Relaxed structures: V3Pt

A uniaxial stress strained V3Pt along [001]. Positive strain is tensile. The atoms and the rest of the lattice relaxed, so that the only stress is the imposed one.

V3Pt (Pm-3n), +1% uniaxial strain along [001], relaxed in PBE (VASP):
{"group": "P4_2/mmc", "cell": {"a": 4.799, "c": 4.859}, "sites": [["Pt", "2c", 0, 0.5, 0], ["V", "2e", 0, 0, 0.25], ["V", "4k", 0.249, 0.5, 0.5]]}

V3Pt (Pm-3n), +2% uniaxial strain along [001], relaxed in PBE (VASP):
{"group": "P4_2/mmc", "cell": {"a": 4.789, "c": 4.907}, "sites": [["Pt", "2c", 0, 0.5, 0], ["V", "2e", 0, 0, 0.25], ["V", "4k", 0.2481, 0.5, 0.5]]}

V3Pt (Pm-3n), +3% uniaxial strain along [001], relaxed in PBE (VASP):
{"group": "P4_2/mmc", "cell": {"a": 4.778, "c": 4.955}, "sites": [["Pt", "2c", 0, 0.5, 0], ["V", "2e", 0, 0, 0.25], ["V", "4k", 0.2471, 0.5, 0.5]]}

V3Pt (Pm-3n), +3% uniaxial strain along [001], other dimensions held, relaxed in PBE (VASP):
{"group": "P4_2/mmc", "cell": {"a": 4.811, "c": 4.955}, "sites": [["Pt", "2c", 0, 0.5, 0], ["V", "2e", 0, 0, 0.25], ["V", "4k", 0.2476, 0.5, 0.5]]}
